Relaxed structures: GaAlPAs

Biaxial strain was applied to GaAlPAs in the (100) plane. Positive strain is tensile. Indices refer to the conventional cell of the ordered crystal (Pmm2). On the tetragonal axes of the simpler crystal in which Al and Ga aren't told apart, (100) is of the type {100}. The atoms and the rest of the lattice relaxed, so that the only stress is the imposed one.

GaAlPAs (Pmm2), relaxed in LDA (VASP):
{"group": "Pmm2", "cell": {"a": 3.906, "b": 3.909, "c": 5.52}, "sites": [["Al", "1a", 0, 0, 0.0089], ["As", "1c", 0.5, 0, 0.7492], ["Ga", "1d", 0.5, 0.5, 0.4914], ["P", "1b", 0, 0.5, 0.2506]]}

GaAlPAs (Pmm2), +0.75% biaxial strain in the (100) plane, relaxed in PBEsol (Quantum ESPRESSO):
{"group": "Pmm2", "cell": {"a": 3.915, "b": 3.964, "c": 5.597}, "sites": [["Al", "1a", 0, 0, 0.01], ["As", "1c", 0.5, 0, 0.7491], ["Ga", "1d", 0.5, 0.5, 0.492], ["P", "1b", 0, 0.5, 0.2489]]}

GaAlPAs (Pmm2), +1.5% biaxial strain in the (100) plane, relaxed in PBEsol (Quantum ESPRESSO):
{"group": "Pmm2", "cell": {"a": 3.9, "b": 3.993, "c": 5.639}, "sites": [["Al", "1a", 0, 0, 0.0107], ["As", "1c", 0.5, 0, 0.7483], ["Ga", "1d", 0.5, 0.5, 0.4928], ["P", "1b", 0, 0.5, 0.2482]]}

GaAlPAs (Pmm2), +2.25% biaxial strain in the (100) plane, relaxed in PBEsol (Quantum ESPRESSO):
{"group": "Pmm2", "cell": {"a": 3.885, "b": 4.023, "c": 5.681}, "sites": [["Al", "1a", 0, 0, 0.0113], ["As", "1c", 0.5, 0, 0.7476], ["Ga", "1d", 0.5, 0.5, 0.4935], ["P", "1b", 0, 0.5, 0.2476]]}

GaAlPAs (Pmm2), +2.25% biaxial strain in the (100) plane, relaxed in LDA (VASP):
{"group": "Pmm2", "cell": {"a": 3.859, "b": 3.997, "c": 5.645}, "sites": [["Al", "1a", 0, 0, 0.011], ["As", "1c", 0.5, 0, 0.7467], ["Ga", "1d", 0.5, 0.5, 0.4938], ["P", "1b", 0, 0.5, 0.2485]]}

GaAlPAs (Pmm2), +2.25% biaxial strain in the (100) plane, other dimensions held, relaxed in PBEsol (Quantum ESPRESSO):
{"group": "Pmm2", "cell": {"a": 3.932, "b": 4.023, "c": 5.681}, "sites": [["Al", "1a", 0, 0, 0.0104], ["As", "1c", 0.5, 0, 0.7486], ["Ga", "1d", 0.5, 0.5, 0.4927], ["P", "1b", 0, 0.5, 0.2483]]}
